Relaxed structures: TaNbP2

Films of TaNbP2 with (010) faces were cut to different thicknesses. Each has the bulk's composition, and bare surfaces. Indices refer to the conventional cell of the ordered crystal (Cm). On the tetragonal axes of the simpler crystal in which Nb and Ta aren't told apart, (010) is of the type {100}. The in-plane lattice was held at the bulk's, and all atoms relaxed.

The (010) surface of TaNbP2 (Cm), 8.3 Å film, relaxed in PBE (Quantum ESPRESSO):
40
Lattice="6.693 0 0 -3.3421 11.4261 0 0 0 19.6724" pbc="T T F"
P -1.687 6.691 6.516
P 1.687 6.697 6.508
P 0.004 9.703 6.486
P 3.35 9.716 6.479
Nb 1.688 0.119 6.566
Ta 5.01 0.125 6.609
Nb -0.036 2.635 6.56
Ta 3.38 2.594 6.573
P 1.682 3.739 8.073
P 5.013 3.743 8.114
Nb -0.003 5.717 8.134
Ta 3.351 5.731 8.149
Nb -1.672 8.579 8.085
Ta 1.683 8.584 8.056
P 0.012 0.927 8.237
P 3.334 0.912 8.261
Nb 0.011 2.862 9.836
Ta 3.338 2.861 9.836
P -1.663 6.672 9.836
P 1.668 6.691 9.836
P 0.014 9.447 9.836
P 3.349 9.446 9.836
Nb -1.677 11.359 9.836
Ta 1.688 11.362 9.836
P 0.012 0.927 11.435
P 3.334 0.912 11.411
Nb -0.003 5.717 11.539
Ta 3.351 5.731 11.524
P 1.682 3.739 11.599
P 5.013 3.743 11.558
Nb -1.672 8.579 11.587
Ta 1.683 8.584 11.617
Nb 1.688 0.119 13.106
Ta 5.01 0.125 13.063
Nb -0.036 2.635 13.112
Ta 3.38 2.594 13.099
P -1.687 6.691 13.157
P 1.687 6.697 13.164
P 0.004 9.703 13.187
P 3.35 9.716 13.193
